Relaxed structures: MnS2

In MnS2, every Mn atom was replaced by Cr or Sn. Each began in the structure of MnS2, and the atoms and the lattice relaxed within its symmetry.

CrS2 (Pa-3), spin-polarized, relaxed in PBEsol (VASP):
{"group": "Pa-3", "cell": {"a": 5.626}, "sites": [["Cr", "4a", 0, 0, 0], ["S", "8c", 0.1253, 0.6253, 0.8747]]}

SnS2 (Pa-3), relaxed in PBEsol (VASP):
{"group": "Pa-3", "cell": {"a": 6.301}, "sites": [["S", "8c", 0.151, 0.651, 0.849], ["Sn", "4a", 0, 0, 0]]}
